Tetragonal Ti4IrAu3 from first principles

This crystal was built from Zr4IrCu3 (P4/mmm; itself made from CuZr by substitution) by replacing Zr by Ti, then replacing Cu by Au.

VASP relaxed the cell in PBEsol, with PBE PAW potentials (Ti_sv, Ir, Au), a 500 eV cutoff, Gaussian smearing of 0.1 eV. That geometry also served for SCAN (VASP). A copy was also relaxed with the machine-learned potential MACE-MPA-0.

Computing times, on virtual CPUs of a shared server
Method | k-points | One run
PBEsol (VASP) | 7×7×13 | 2.9 min on 2 CPUs
SCAN (VASP) | 7×7×13 | 7.5 min on 8 CPUs
MACE-MPA-0 | n/a | under 1 s on 1 CPU
One run is the wall time to compute the 8-atom cell from scratch, at fixed geometry with those k-points, plus any analysis of its bands, orbitals and charges, which differs between methods.

A machine-learned potential finds that this structure, once disturbed, distorts and gains at least 57 meV per atom. The density of states is a broadened average over interpolated bands, and can be 20% or more from the value at the Fermi level itself.

The crystal is tetragonal (P4/mmm). Its primitive cell in JSON:
{"lattice_angstrom": [[6.6518, 0.0, 0.0], [0.0, 6.6518, 0.0], [0.0, 0.0, 2.9164]], "species": ["Au", "Au", "Au", "Ti", "Ti", "Ti", "Ti", "Ir"], "fractional": [[0.0, 0.5, 0.0], [0.0, 0.0, 0.0], [0.5, 0.0, 0.0], [0.2618, 0.7382, 0.5], [0.2618, 0.2618, 0.5], [0.7382, 0.7382, 0.5], [0.7382, 0.2618, 0.5], [0.5, 0.5, 0.0]]}

Formation energy (eV/atom): PBEsol gives −0.467, MACE-MPA-0 gives −0.435
Volume per atom (Å³): PBEsol gives 16.13, MACE-MPA-0 gives 16.70
Density of states at E_F (states/eV per atom): PBEsol gives 1.41, SCAN gives 1.27

It has no band gap in PBEsol, and the states at the Fermi level are mainly Ti d.

At 0 K, MACE-MPA-0 finds it unstable against strain.